Relaxed structures: Y2O3

One point defect at a time was put into Y2O3: O vacancy (4-fold site); O interstitial; H interstitial. The perfect cell has 30 atoms. Its lattice was held, and the atoms relaxed.

A neutral O vacancy (4-fold site) in Y2O3 (P-3m1), 30-atom cell, relaxed in PBEsol (Quantum ESPRESSO):
{"group": "P31m", "cell": {"a": 6.3, "c": 11.57}, "sites": [["O", "1a", 0, 0, 0.6748], ["O", "2b", "1/3", "2/3", 0.1768], ["O", "2b", "1/3", "2/3", 0.6778], ["O", "3c", 0, 0.3306, 0.0006], ["O", "3c", 0, 0.3411, 0.4986], ["O", "3c", 0, 0.6666, 0.8236], ["O", "3c", 0, 0.6733, 0.3201], ["Y", "1a", 0, 0, 0.3806], ["Y", "1a", 0, 0, 0.8774], ["Y", "2b", "1/3", "2/3", 0.374], ["Y", "2b", "1/3", "2/3", 0.8766], ["Y", "3c", 0, 0.665, 0.6251], ["Y", "3c", 0, 0.6679, 0.1253]]}

A neutral O interstitial in Y2O3 (P-3m1), 30-atom cell, relaxed in PBEsol (Quantum ESPRESSO):
{"group": "C2/m", "cell": {"a": 6.3, "b": 10.911, "c": 11.57, "beta": 90.0}, "sites": [["O", "2a", 0, 0, 0], ["O", "4g", 0, 0.3327, 0], ["O", "4h", 0, 0.3304, 0.5], ["O", "4i", 0.1032, 0, 0.4717], ["O", "4i", 0.1542, 0.5, 0.687], ["O", "4i", 0.1728, 0.5, 0.1704], ["O", "8j", 0.1509, 0.1611, 0.6797], ["O", "8j", 0.1756, 0.1689, 0.1726], ["Y", "4i", 0.1599, 0.5, 0.8801], ["Y", "4i", 0.1673, 0.5, 0.3702], ["Y", "8j", 0.1583, 0.1656, 0.8786], ["Y", "8j", 0.1859, 0.1716, 0.3682]]}

A neutral H interstitial in Y2O3 (P-3m1), 30-atom cell, spin-polarized, relaxed in PBEsol (Quantum ESPRESSO):
31
Lattice="0 6.2998 0 -5.4557 -3.1499 0 0 0 11.57" pbc="T T T"
O -3.564 0.263 0.045
O -1.554 3.082 0.045
H -5.139 -2.967 0.538
O -3.855 -2.226 1.108
Y -1.892 -1.092 1.605
Y -5.432 -0.799 1.62
Y -3.408 1.995 1.62
O -1.608 0.998 2.189
O -5.395 1.258 2.189
O -5.227 -1.058 3.83
O -3.529 2.302 3.83
O -1.909 -1.102 3.854
Y -5.381 1.11 4.43
Y -1.73 1.084 4.43
Y -3.571 -2.062 4.826
O -0.125 -0.072 5.828
O -3.562 0.274 5.842
O -1.544 3.078 5.842
O -3.574 -2.064 7.235
Y -1.701 -0.982 7.304
Y -3.585 2.069 7.314
Y -0.001 2.16 7.314
O -5.396 1.067 7.968
O -1.774 1.093 7.968
O -1.862 -1.075 9.534
O -5.293 -1.127 9.579
O -3.622 2.28 9.579
Y -5.408 1.024 10.198
Y -1.817 1.104 10.198
Y -3.527 -2.036 10.43
O -0.397 -0.229 11.52
